Relaxed structures: MnFe2CoB2

Biaxial strain was applied to MnFe2CoB2 in the (001) plane. Positive strain is tensile. Indices refer to the conventional cell of the ordered crystal (Cm). The atoms and the rest of the lattice relaxed, so that the only stress is the imposed one.

MnFe2CoB2 (Cm), -1.6% biaxial strain in the (001) plane, spin-polarized, relaxed in PBE (VASP):
{"group": "Cm", "cell": {"a": 6.951, "b": 4.113, "c": 5.03, "beta": 133.71}, "sites": [["B", "4b", 0.4994, 0.2501, 0.9979], ["Co", "2a", 0.1654, 0.5, 0.8316], ["Fe", "2a", 0.3344, 0.5, 0.4982], ["Fe", "2a", 0.3389, 0, 0.177], ["Mn", "2a", 0.1625, 0, 0.4974]]}

MnFe2CoB2 (Cm), -0.8% biaxial strain in the (001) plane, spin-polarized, relaxed in PBE (VASP):
{"group": "Cm", "cell": {"a": 7.008, "b": 4.146, "c": 5.033, "beta": 134.11}, "sites": [["B", "4b", 0.4985, 0.2499, 0.998], ["Co", "2a", 0.1669, 0, 0.833], ["Fe", "2a", 0.164, 0.5, 0.4984], ["Fe", "2a", 0.337, 0.5, 0.175], ["Mn", "2a", 0.3351, 0, 0.4976]]}

MnFe2CoB2 (Cm), +0.8% biaxial strain in the (001) plane, spin-polarized, relaxed in PBE (VASP):
{"group": "Cm", "cell": {"a": 7.121, "b": 4.213, "c": 5.044, "beta": 134.86}, "sites": [["B", "4b", 0.0014, 0.2509, 0.0018], ["Co", "2a", 0.3321, 0.5, 0.1645], ["Fe", "2a", 0.1648, 0, 0.8287], ["Fe", "2a", 0.3356, 0, 0.501], ["Mn", "2a", 0.1647, 0.5, 0.5022]]}

MnFe2CoB2 (Cm), +1.6% biaxial strain in the (001) plane, spin-polarized, relaxed in PBE (VASP):
{"group": "Cm", "cell": {"a": 7.114, "b": 4.246, "c": 5.051, "beta": 134.73}, "sites": [["B", "4b", 0.4986, 0.248, 0.9988], ["Co", "2a", 0.1683, 0, 0.5], ["Fe", "2a", 0.1648, 0.5, 0.8301], ["Fe", "2a", 0.3345, 0.5, 0.4996], ["Mn", "2a", 0.3352, 0, 0.1727]]}

MnFe2CoB2 (Cm), +1.6% biaxial strain in the (001) plane, other dimensions held, spin-polarized, relaxed in PBE (VASP):
{"group": "Cm", "cell": {"a": 7.177, "b": 4.246, "c": 5.078, "beta": 134.94}, "sites": [["B", "4b", 0.0014, 0.2516, 0.0018], ["Co", "2a", 0.3317, 0.5, 0.1634], ["Fe", "2a", 0.1651, 0, 0.8298], ["Fe", "2a", 0.335, 0, 0.501], ["Mn", "2a", 0.1654, 0.5, 0.5023]]}
